Crystal record: GaAl2BSb4 (Imm2)

GaAl2BSb4 was built from GaAl2BN4 (Imm2; itself made from BN by substitution) by replacing N by Sb.

The geometry is from r2SCAN (VASP, 520 eV cutoff) under symmetry constraints. Values from PBEsol (VASP) and the machine-learned potential PET-OMat-S follow a separate relaxation.

Computing times, on virtual CPUs of a shared Intel Xeon server
Method | k-points | One run
r2SCAN (VASP) | 10×10×10 | 4.7 min on 8 CPUs
PBEsol (VASP) | 10×10×10 | 6.1 min on 2 CPUs
MS2 (VASP) | 10×10×10 | 8.7 min on 4 CPUs
mTASK (VASP) | 10×10×10 | 37 min on 4 CPUs
HSE06 (VASP) | 6×6×6 | 51 min on 16 CPUs
PET-OMat-S | n/a | under 1 s on 1 CPU
One run is the wall time to compute the 8-atom cell from scratch, at fixed geometry with those k-points, plus any analysis of its bands, orbitals and charges, which differs between methods.

A machine-learned potential finds that this structure, once disturbed, distorts and gains at least 188 meV per atom. The density of states is a broadened average over interpolated bands, and can be 20% or more from the value at the Fermi level itself.

Property | Method and value
Formation energy (eV/atom) | r2SCAN gives 0.326, PBEsol gives 0.383, PET-OMat-S gives 0.346
Volume per atom (Å³) | r2SCAN gives 26.45, PBEsol gives 25.80, PET-OMat-S gives 26.85
Density of states at E_F (states/eV per atom) | r2SCAN gives 0.40, PBEsol gives 0.45

It has no band gap in r2SCAN, and the states at the Fermi level are mainly Sb p.

At 0 K, PET-OMat-S finds it unstable, with imaginary vibration at the zone centre (down to 72i cm⁻¹). In r2SCAN it is unstable against its elements.

data_GaAl2BSb4
_symmetry_space_group_name_H-M 'Imm2'
_symmetry_Int_Tables_number 44
_cell_length_a 4.428
_cell_length_b 13.65
_cell_length_c 7.003
_cell_angle_alpha 90
_cell_angle_beta 90
_cell_angle_gamma 90
loop_
_atom_site_label
_atom_site_fract_x
_atom_site_fract_y
_atom_site_fract_z
B1 0 0 0.603
Sb1 0 0.2879 0.7128
Sb2 0 0.5 0.2229
Sb3 0 0 0.2941
Al1 0 0.3019 0.0935
Ga1 0.5 0 0.1007